Relaxed structures: Fe5Co2Pt2Ni

Biaxial strain was applied to Fe5Co2Pt2Ni in the (100) plane. Positive strain is tensile. The atoms and the rest of the lattice relaxed, so that the only stress is the imposed one.

Fe5Co2Pt2Ni (P4mm), -2.4% biaxial strain in the (100) plane, spin-polarized, relaxed in PBEsol (VASP):
{"group": "Pmm2", "cell": {"a": 2.619, "b": 2.753, "c": 16.194}, "sites": [["Co", "1d", 0.5, 0.5, 0.1034], ["Co", "1d", 0.5, 0.5, 0.2797], ["Fe", "1a", 0, 0, 0.0129], ["Fe", "1a", 0, 0, 0.1924], ["Fe", "1a", 0, 0, 0.3735], ["Fe", "1a", 0, 0, 0.5985], ["Fe", "1a", 0, 0, 0.8228], ["Ni", "1d", 0.5, 0.5, 0.9203], ["Pt", "1d", 0.5, 0.5, 0.4856], ["Pt", "1d", 0.5, 0.5, 0.7109]]}

Fe5Co2Pt2Ni (P4mm), -1.2% biaxial strain in the (100) plane, spin-polarized, relaxed in PBEsol (VASP):
{"group": "Pmm2", "cell": {"a": 2.651, "b": 2.714, "c": 16.393}, "sites": [["Co", "1d", 0.5, 0.5, 0.1042], ["Co", "1d", 0.5, 0.5, 0.2797], ["Fe", "1a", 0, 0, 0.0135], ["Fe", "1a", 0, 0, 0.1928], ["Fe", "1a", 0, 0, 0.3738], ["Fe", "1a", 0, 0, 0.5982], ["Fe", "1a", 0, 0, 0.8219], ["Ni", "1d", 0.5, 0.5, 0.9198], ["Pt", "1d", 0.5, 0.5, 0.4857], ["Pt", "1d", 0.5, 0.5, 0.7104]]}

Fe5Co2Pt2Ni (P4mm), +1.2% biaxial strain in the (100) plane, spin-polarized, relaxed in PBEsol (VASP):
{"group": "Pmm2", "cell": {"a": 2.656, "b": 2.715, "c": 16.791}, "sites": [["Co", "1d", 0.5, 0.5, 0.7201], ["Co", "1d", 0.5, 0.5, 0.8949], ["Fe", "1a", 0, 0, 0.1793], ["Fe", "1a", 0, 0, 0.402], ["Fe", "1a", 0, 0, 0.6256], ["Fe", "1a", 0, 0, 0.8067], ["Fe", "1a", 0, 0, 0.9861], ["Ni", "1d", 0.5, 0.5, 0.0808], ["Pt", "1d", 0.5, 0.5, 0.2904], ["Pt", "1d", 0.5, 0.5, 0.5141]]}

Fe5Co2Pt2Ni (P4mm), +2.4% biaxial strain in the (100) plane, spin-polarized, relaxed in PBEsol (VASP):
{"group": "Pmm2", "cell": {"a": 2.633, "b": 2.747, "c": 16.99}, "sites": [["Co", "1d", 0.5, 0.5, 0.7198], ["Co", "1d", 0.5, 0.5, 0.8947], ["Fe", "1a", 0, 0, 0.1798], ["Fe", "1a", 0, 0, 0.4021], ["Fe", "1a", 0, 0, 0.6253], ["Fe", "1a", 0, 0, 0.8065], ["Fe", "1a", 0, 0, 0.9862], ["Ni", "1d", 0.5, 0.5, 0.0811], ["Pt", "1d", 0.5, 0.5, 0.2907], ["Pt", "1d", 0.5, 0.5, 0.5139]]}

Fe5Co2Pt2Ni (P4mm), +2.4% biaxial strain in the (100) plane, other dimensions held, spin-polarized, relaxed in PBEsol (VASP):
{"group": "Pmm2", "cell": {"a": 2.683, "b": 2.747, "c": 16.99}, "sites": [["Co", "1d", 0.5, 0.5, 0.7202], ["Co", "1d", 0.5, 0.5, 0.8945], ["Fe", "1a", 0, 0, 0.1799], ["Fe", "1a", 0, 0, 0.4022], ["Fe", "1a", 0, 0, 0.6256], ["Fe", "1a", 0, 0, 0.8065], ["Fe", "1a", 0, 0, 0.9856], ["Ni", "1d", 0.5, 0.5, 0.0804], ["Pt", "1d", 0.5, 0.5, 0.2907], ["Pt", "1d", 0.5, 0.5, 0.5144]]}
